Crystal record: Cu4V3Sn4 (Immm)

The starting structure is that of Sc3Cu4Ge4 (Immm), with Sc replaced by V, and Ge replaced by Sn.

VASP relaxed the atoms and the lattice in PBE, with PBE PAW potentials (V_pv, Cu, Sn_d), a 520 eV cutoff, Gaussian smearing of 0.1 eV and 7×7×7 k-points along the computed cell's own vectors. The spins are collinear and spin–orbit coupling is left out, so no moment has an orbital part. An atom's moment is the part within a sphere round it, so the atoms' moments needn't add up to the cell's. In a test, such moments on V to Ni lay typically 0.2 to 0.4 μB from measured ordered moments. In a test, a search of spin orders like the one below ended with antiparallel spins for three in four known antiferromagnets, and with parallel ones for seven in eight ferromagnets.

Computing times, on virtual CPUs of a shared Intel Xeon server
Method | k-points | Work | Runs | Total CPU time
PBE (VASP) | 7×7×7 | 1 cell of 11 atoms, relaxed | 9 | 10 h
A total includes any relaxation, mostly from another method's geometry, and further runs for band edges, spin states, other properties or references, whose cells and meshes can differ.

A machine-learned potential finds that the relaxed structure, once disturbed, distorts and gains about 59 meV per atom or more. The PBE formation energy is against the pure elements, each relaxed by the same method, and has no fitted corrections. In a test on known compounds, such values lay typically 0.05 eV per atom from measured enthalpies, and over 0.18 in one case of ten.

Property | Method and value
Net spin moment of the 11-atom cell | PBE gives 6.51 μB
Formation energy | PBE gives 0.259 eV/atom
Volume | PBE gives 17.82 Å³ per atom

In PBE the state given has parallel spins, and no gap or one of under 0.1 eV. Its spins started with sizes of 2.5 μB on V. The crystal was first relaxed from a start with parallel spins, and two other patterns of signs were then tried at that geometry. The first state is the one given. The nearest other had antiparallel spins that cancel, and lay 7 meV per atom of V above it. So small a difference leaves the true order open. The relaxation kept the symmetry of the atoms and their starting spins. Any distortions of under 0.02 Å were then averaged out.

As the formation energy is positive, the crystal is unstable against its elements in this method.

The crystal is orthorhombic (Immm). Its 11-atom cell in POSCAR format:
Cu4V3Sn4
1.0
-4.1421 0 0
0 7.0599 0
2.0711 -3.53 -6.7021
V Cu Sn
3 4 4
Direct
0 0.5 0
0.1242 0.1242 0.2484
0.8758 0.8758 0.7516
0.3175 0.1158 0.6349
0.3175 0.5192 0.6349
0.6825 0.4808 0.3651
0.6825 0.8842 0.3651
0.2103 0.7103 0.4205
0.7897 0.2897 0.5795
0.5 0.7939 0
0.5 0.2061 0

Spin moments in μB, in the same order of atoms:
PBE: 1.98 2.12 2.12 −0.02 −0.02 −0.02 −0.02 −0.09 −0.09 −0.11 −0.11